Relaxed structures: WP

In WP, every W atom was replaced by V or Mo. Each began in the structure of WP, and the atoms and the lattice relaxed within its symmetry.

WP (I41md), relaxed in BEEF-vdW (VASP):
{"group": "I4_1md", "cell": {"a": 3.236, "c": 11.194}, "sites": [["P", "4a", 0, 0, 0.5825], ["W", "4a", 0, 0, 0.0001]]}

WP (I41md), relaxed in TPSS (VASP):
{"group": "I4_1md", "cell": {"a": 3.224, "c": 11.115}, "sites": [["P", "4a", 0, 0, 0.5824], ["W", "4a", 0, 0, 0.0002]]}

VP (I41md), relaxed in BEEF-vdW (VASP):
{"group": "I4_1md", "cell": {"a": 3.165, "c": 10.591}, "sites": [["P", "4a", 0, 0, 0.5822], ["V", "4a", 0, 0, 0.0004]]}

VP (I41md), relaxed in TPSS (VASP):
{"group": "I4_1md", "cell": {"a": 3.16, "c": 10.526}, "sites": [["P", "4a", 0, 0, 0.582], ["V", "4a", 0, 0, 0.0006]]}

MoP (I41md), relaxed in BEEF-vdW (VASP):
{"group": "I4_1md", "cell": {"a": 3.223, "c": 11.231}, "sites": [["Mo", "4a", 0, 0, 0.0002], ["P", "4a", 0, 0, 0.5824]]}

MoP (I41md), relaxed in TPSS (VASP):
{"group": "I4_1md", "cell": {"a": 3.219, "c": 11.16}, "sites": [["Mo", "4a", 0, 0, 0.0003], ["P", "4a", 0, 0, 0.5823]]}

MoP (I41md), relaxed in HSE06 (our DFT code):
{"group": "I4_1md", "cell": {"a": 3.194, "c": 11.078}, "sites": [["Mo", "4a", 0, 0, 0.0004], ["P", "4a", 0, 0, 0.5822]]}

VP (I41md), held on the lattice of WP, relaxed in r2SCAN (our DFT code):
{"group": "I4_1md", "cell": {"a": 3.22, "c": 11.173}, "sites": [["P", "4a", 0, 0, 0.5832], ["V", "4a", 0, 0, 0.9994]]}

VP (I41md), held on the lattice of WP, relaxed in PBEsol (our DFT code):
{"group": "I4_1md", "cell": {"a": 3.209, "c": 11.098}, "sites": [["P", "4a", 0, 0, 0.5831], ["V", "4a", 0, 0, 0.9995]]}

VP (I41md), held on the lattice of WP, relaxed in BEEF-vdW (VASP):
{"group": "I4_1md", "cell": {"a": 3.236, "c": 11.194}, "sites": [["P", "4a", 0, 0, 0.5831], ["V", "4a", 0, 0, 0.9995]]}

VP (I41md), held on the lattice of WP, relaxed in TPSS (VASP):
{"group": "I4_1md", "cell": {"a": 3.224, "c": 11.115}, "sites": [["P", "4a", 0, 0, 0.583], ["V", "4a", 0, 0, 0.9996]]}

VP (I41md), held on the lattice of WP, relaxed in HSE06 (our DFT code):
{"group": "I4_1md", "cell": {"a": 3.212, "c": 11.08}, "sites": [["P", "4a", 0, 0, 0.5831], ["V", "4a", 0, 0, 0.9995]]}
